Relaxed structures: ZnSb2O6

Films of ZnSb2O6 with (001) faces were cut to different thicknesses. Each has the bulk's composition, and bare surfaces. The in-plane lattice was held at the bulk's, and all atoms relaxed.

The (001) surface of ZnSb2O6 (P42/mnm), 4.7 Å film, relaxed in PBEsol (VASP):
9
Lattice="4.6945 0 0 0 4.6945 0 0 0 16.2148" pbc="T T F"
O 3.634 1.061 6.204
O 1.061 3.634 6.204
Sb 2.347 2.347 6.604
Zn 0 0 8.107
O 1.395 1.395 8.107
O 3.299 3.299 8.107
Sb 2.347 2.347 9.611
O 3.634 1.061 10.01
O 1.061 3.634 10.01

The (001) surface of ZnSb2O6 (P42/mnm), 9.3 Å film, relaxed in PBEsol (VASP):
18
Lattice="4.6945 0 0 0 4.6945 0 0 0 20.8855" pbc="T T F"
O 3.629 1.065 6.235
O 1.065 3.629 6.235
Sb 2.347 2.347 6.746
Zn 0 0 7.78
O 1.418 1.418 8.205
O 3.276 3.276 8.205
O 3.754 0.941 9.644
O 0.941 3.754 9.644
Sb 2.347 2.347 9.79
Sb 0 0 11.096
O 1.407 1.407 11.242
O 3.288 3.288 11.242
O 3.766 0.929 12.68
O 0.929 3.766 12.68
Zn 2.347 2.347 13.105
Sb 0 0 14.139
O 1.282 1.282 14.65
O 3.412 3.412 14.65

The (001) surface of ZnSb2O6 (P42/mnm), 14.0 Å film, relaxed in PBEsol (VASP):
27
Lattice="4.6945 0 0 0 4.6945 0 0 0 25.5561" pbc="T T F"
O 3.635 1.06 6.228
O 1.06 3.635 6.228
Sb 2.347 2.347 6.7
Zn 0 0 7.853
O 1.422 1.422 8.173
O 3.273 3.273 8.173
O 3.762 0.933 9.689
Sb 2.347 2.347 9.736
O 0.933 3.762 9.689
Sb 0 0 11.195
O 1.413 1.413 11.199
O 3.282 3.282 11.199
O 3.806 0.888 12.778
Zn 2.347 2.347 12.778
O 0.888 3.806 12.778
Sb 0 0 14.362
O 1.413 1.413 14.357
O 3.282 3.282 14.357
Sb 2.347 2.347 15.821
O 3.762 0.933 15.867
O 0.933 3.762 15.867
O 1.422 1.422 17.383
O 3.273 3.273 17.383
Zn 0 0 17.703
Sb 2.347 2.347 18.856
O 3.635 1.06 19.328
O 1.06 3.635 19.328

The (001) surface of ZnSb2O6 (P42/mnm), 18.7 Å film, relaxed in PBEsol (VASP):
36
Lattice="4.6945 0 0 0 4.6945 0 0 0 30.2268" pbc="T T F"
O 3.634 1.06 6.229
O 1.06 3.634 6.229
Sb 2.347 2.347 6.708
Zn 0 0 7.841
O 1.421 1.421 8.178
O 3.273 3.273 8.178
O 3.761 0.933 9.682
Sb 2.347 2.347 9.744
O 0.933 3.761 9.682
Sb 0 0 11.178
O 1.413 1.413 11.206
O 3.281 3.281 11.206
O 3.804 0.89 12.76
Zn 2.347 2.347 12.817
O 0.89 3.804 12.76
Sb 0 0 14.325
O 1.416 1.416 14.398
O 3.278 3.278 14.398
O 3.764 0.931 15.829
O 0.931 3.764 15.829
Sb 2.347 2.347 15.902
Zn 0 0 17.41
O 1.457 1.457 17.467
O 3.238 3.238 17.467
O 3.761 0.934 19.02
Sb 2.347 2.347 19.049
O 0.934 3.761 19.02
Sb 0 0 20.483
O 1.414 1.414 20.545
O 3.281 3.281 20.545
O 3.768 0.926 22.048
O 0.926 3.768 22.048
Zn 2.347 2.347 22.386
Sb 0 0 23.519
O 1.287 1.287 23.997
O 3.408 3.408 23.997
